Relaxed structures: Tl5BiSe4

Films of Tl5BiSe4 with (010) faces were cut to different thicknesses. Each has the bulk's composition, and bare surfaces. Indices refer to the conventional cell of the ordered crystal (C2/m). The in-plane lattice was held at the bulk's, and all atoms relaxed.

The (010) surface of Tl5BiSe4 (C2/m), 4.3 Å film, relaxed in PBEsol (VASP):
20
Lattice="16.7963 -0.0257 0 -0.2875 8.329 0 0 0 15.146" pbc="T T F"
Tl 15.216 2.75 5.464
Tl 1.293 5.553 5.464
Se 1.297 2.693 6.656
Se 15.212 5.61 6.656
Bi 8.398 -0.013 6.754
Se 10.565 2.004 6.845
Se 5.944 6.299 6.845
Tl 4.21 0.062 7.23
Tl 8.254 4.152 7.191
Tl 12.298 8.242 7.23
Tl 4.044 4.09 7.916
Tl 12.465 4.213 7.916
Tl 0 0 7.955
Se 14.486 2.121 8.301
Se 2.023 6.182 8.301
Bi -0.144 4.165 8.392
Se 6.957 1.458 8.49
Se 9.551 6.845 8.49
Tl 9.835 1.376 9.682
Tl 6.674 6.928 9.682

The (010) surface of Tl5BiSe4 (C2/m), 6.4 Å film, relaxed in PBEsol (VASP):
30
Lattice="16.7963 -0.0257 0 -0.2875 8.329 0 0 0 17.2919" pbc="T T F"
Tl 14.904 0.882 6.055
Tl 1.605 7.422 6.055
Tl 3.081 3.867 6.279
Tl 13.428 4.436 6.279
Se 10.597 1.736 6.59
Se 0.778 2.206 6.578
Tl 8.254 4.152 6.575
Se 15.731 6.098 6.578
Se 5.912 6.567 6.59
Bi 8.398 -0.013 7.142
Tl 0 0 8.646
Tl 12.156 0.088 8.646
Se 6.948 2.159 8.646
Se 14.154 2.591 8.646
Tl 11.139 3.523 8.646
Bi -0.144 4.165 8.646
Tl 5.37 4.781 8.646
Se 2.355 5.712 8.646
Se 9.56 6.145 8.646
Tl 4.353 8.216 8.646
Bi 8.398 -0.013 10.15
Se 10.597 1.736 10.702
Se 0.778 2.206 10.714
Tl 8.254 4.152 10.716
Se 15.731 6.098 10.714
Se 5.912 6.567 10.702
Tl 3.081 3.867 11.013
Tl 13.428 4.436 11.013
Tl 14.904 0.882 11.237
Tl 1.605 7.422 11.237

The (010) surface of Tl5BiSe4 (C2/m), 8.6 Å film, relaxed in PBEsol (VASP):
40
Lattice="16.7963 -0.0257 0 -0.2875 8.329 0 0 0 19.4379" pbc="T T F"
Se 11.024 1.229 6.403
Se 5.485 7.074 6.403
Tl 14.139 0.984 6.476
Tl 8.254 4.152 6.478
Tl 2.37 7.32 6.476
Bi 8.398 -0.013 6.708
Se 0.469 2.158 6.664
Tl 3.207 2.977 6.724
Tl 13.301 5.326 6.724
Se 16.04 6.145 6.664
Tl 4.902 0.67 8.492
Se 7.588 1.883 8.463
Bi -0.144 4.165 8.453
Se 8.92 6.42 8.463
Tl 11.607 7.634 8.492
Tl 10.81 3.092 8.588
Se 13.92 3.087 8.637
Se 2.589 5.216 8.637
Tl 5.698 5.211 8.588
Tl 0 0 8.741
Tl 8.254 4.152 10.697
Se 11.131 1.039 10.801
Se 5.378 7.265 10.801
Tl 14.24 1.034 10.85
Tl 3.352 3.482 10.946
Tl 13.156 4.821 10.946
Tl 2.268 7.27 10.85
Bi 8.398 -0.013 10.985
Se 0.666 2.269 10.975
Se 15.843 6.035 10.975
Tl 5.047 1.174 12.713
Bi -0.144 4.165 12.73
Tl 11.462 7.129 12.713
Se 7.785 1.994 12.774
Se 8.724 6.31 12.774
Tl 0 0 12.96
Se 14.027 2.897 13.035
Tl 10.912 3.142 12.962
Tl 5.597 5.161 12.962
Se 2.482 5.406 13.035
